Relaxed structures: TiCoNi2Al4

One point defect at a time was put into TiCoNi2Al4: Al vacancy; Co-on-Al antisite; H interstitial. The perfect cell has 32 atoms. Its lattice was held, and the atoms relaxed.

A neutral Al vacancy in TiCoNi2Al4 (P4/mmm), 32-atom cell, relaxed in r2SCAN:
{"group": "Imm2", "cell": {"a": 7.905, "b": 7.905, "c": 13.042}, "sites": [["Al", "2a", 0, 0, 0.1172], ["Al", "2a", 0, 0, 0.3694], ["Al", "2a", 0, 0, 0.6347], ["Al", "2a", 0, 0, 0.8782], ["Al", "2b", 0, 0.5, 0.1478], ["Al", "2b", 0, 0.5, 0.648], ["Al", "2b", 0, 0.5, 0.8574], ["Al", "8e", 0.246, 0.247, 0.1356], ["Al", "8e", 0.2487, 0.2527, 0.8616], ["Co", "4d", 0, 0.2483, 0.5036], ["Co", "4d", 0, 0.2621, 0.9976], ["Ni", "4c", 0.2402, 0, 0.2488], ["Ni", "4c", 0.2458, 0, 0.7521], ["Ni", "4d", 0, 0.2414, 0.7506], ["Ni", "4d", 0, 0.2488, 0.2553], ["Ti", "4c", 0.1983, 0.5, 0.4875], ["Ti", "4c", 0.2351, 0.5, 0.0017]]}

A neutral Al vacancy in TiCoNi2Al4 (P4/mmm), 32-atom cell, relaxed in PBEsol:
{"group": "Imm2", "cell": {"a": 7.898, "b": 7.898, "c": 12.986}, "sites": [["Al", "2a", 0, 0, 0.1491], ["Al", "2a", 0, 0, 0.6482], ["Al", "2a", 0, 0, 0.8571], ["Al", "2b", 0, 0.5, 0.116], ["Al", "2b", 0, 0.5, 0.3714], ["Al", "2b", 0, 0.5, 0.6326], ["Al", "2b", 0, 0.5, 0.8798], ["Al", "8e", 0.2461, 0.2531, 0.1348], ["Al", "8e", 0.2489, 0.2473, 0.8622], ["Co", "4d", 0, 0.237, 0.9977], ["Co", "4d", 0, 0.2495, 0.5032], ["Ni", "4c", 0.2392, 0.5, 0.2488], ["Ni", "4c", 0.2445, 0.5, 0.7522], ["Ni", "4d", 0, 0.252, 0.2556], ["Ni", "4d", 0, 0.2598, 0.7506], ["Ti", "4c", 0.1956, 0, 0.4867], ["Ti", "4c", 0.2326, 0, 0.0018]]}

A neutral Co-on-Al antisite in TiCoNi2Al4 (P4/mmm), 32-atom cell, relaxed in r2SCAN:
32
Lattice="0 7.9045 0 -7.9045 0 0 3.9523 3.9523 6.5211" pbc="T T T"
Ti -5.928 1.916 0.003
Co -3.978 3.952 0.044
Co 0.026 3.952 0.044
Ti -5.928 5.988 0.003
Al -1.976 7.905 1.547
Al -3.94 2.009 1.776
Al -0.012 2.009 1.776
Al -5.928 3.952 1.765
Al -3.94 5.895 1.776
Al -0.012 5.895 1.776
Al -5.928 7.905 1.89
Al -1.976 3.952 1.962
Ni -5.928 2.054 3.223
Ni -5.928 5.851 3.223
Ni -3.908 7.905 3.175
Ni -0.045 7.905 3.175
Ni -1.976 5.975 3.261
Ni -1.976 9.834 3.261
Ni -3.996 3.952 3.379
Ni 0.043 3.952 3.379
Al -1.976 3.952 4.713
Al -3.977 6.021 4.709
Al 0.025 6.021 4.709
Al -3.977 9.788 4.709
Al 0.025 9.788 4.709
Al -1.976 7.905 4.77
Co 1.976 7.905 4.779
Al 1.976 3.952 4.936
Ti 1.976 6.271 6.424
Ti 1.976 9.538 6.424
Co -3.868 3.952 6.508
Co -0.084 3.952 6.508

A neutral Co-on-Al antisite in TiCoNi2Al4 (P4/mmm), 32-atom cell, relaxed in PBEsol:
32
Lattice="0 7.8977 0 -7.8977 0 0 3.9488 3.9488 6.4928" pbc="T T T"
Ti -5.923 1.879 0.005
Co -3.96 3.949 0.043
Co 0.012 3.949 0.043
Ti -5.923 6.019 0.005
Al -1.974 7.898 1.523
Al -5.923 3.949 1.719
Al -3.937 2.005 1.758
Al -0.012 2.005 1.758
Al -3.937 5.892 1.758
Al -0.012 5.892 1.758
Al -5.923 7.898 1.913
Al -1.974 3.949 1.954
Ni -5.923 2.072 3.214
Ni -5.923 5.826 3.214
Ni -1.974 5.979 3.247
Ni -3.887 7.898 3.168
Ni -0.062 7.898 3.168
Ni -1.974 9.816 3.247
Ni -4.003 3.949 3.355
Ni 0.055 3.949 3.355
Al -1.974 3.949 4.679
Al -3.972 6.013 4.697
Al 0.023 6.013 4.697
Co 1.974 7.898 4.738
Al -3.972 9.782 4.697
Al 0.023 9.782 4.697
Al -1.974 7.898 4.787
Al 1.974 3.949 4.937
Ti 1.974 6.285 6.39
Ti 1.974 9.51 6.39
Co -3.855 3.949 6.485
Co -0.094 3.949 6.485

A neutral H interstitial in TiCoNi2Al4 (P4/mmm), 32-atom cell, relaxed in r2SCAN:
{"group": "Imm2", "cell": {"a": 7.905, "b": 13.042, "c": 7.905}, "sites": [["Al", "4d", 0, 0.138, 0.2522], ["Al", "4d", 0, 0.1453, 0.7417], ["Al", "4d", 0, 0.3653, 0.7483], ["Al", "4d", 0, 0.3683, 0.2437], ["Al", "8e", 0.2484, 0.1377, 0.4979], ["Al", "8e", 0.2485, 0.135, 0.9987], ["Co", "2a", 0, 0, 0.0164], ["Co", "2a", 0, 0, 0.5015], ["Co", "2b", 0, 0.5, 0.4942], ["Co", "2b", 0, 0.5, 0.9895], ["H", "2a", 0, 0, 0.819], ["Ni", "4d", 0, 0.2503, 0.9989], ["Ni", "4d", 0, 0.2577, 0.4938], ["Ni", "8e", 0.2487, 0.2503, 0.2484], ["Ti", "4c", 0.2422, 0, 0.7447], ["Ti", "4c", 0.2475, 0, 0.2515]]}

A neutral H interstitial in TiCoNi2Al4 (P4/mmm), 32-atom cell, relaxed in PBEsol:
{"group": "Imm2", "cell": {"a": 7.898, "b": 12.986, "c": 7.898}, "sites": [["Al", "4d", 0, 0.1375, 0.2526], ["Al", "4d", 0, 0.1457, 0.7411], ["Al", "4d", 0, 0.3661, 0.7482], ["Al", "4d", 0, 0.3698, 0.2434], ["Al", "8e", 0.248, 0.1339, 0.9986], ["Al", "8e", 0.2484, 0.1373, 0.4977], ["Co", "2a", 0, 0, 0.0183], ["Co", "2a", 0, 0, 0.5025], ["Co", "2b", 0, 0.5, 0.4944], ["Co", "2b", 0, 0.5, 0.9897], ["H", "2a", 0, 0, 0.8194], ["Ni", "4d", 0, 0.2505, 0.9992], ["Ni", "4d", 0, 0.2586, 0.4931], ["Ni", "8e", 0.2484, 0.2503, 0.2484], ["Ti", "4c", 0.2404, 0, 0.744], ["Ti", "4c", 0.2472, 0, 0.2519]]}
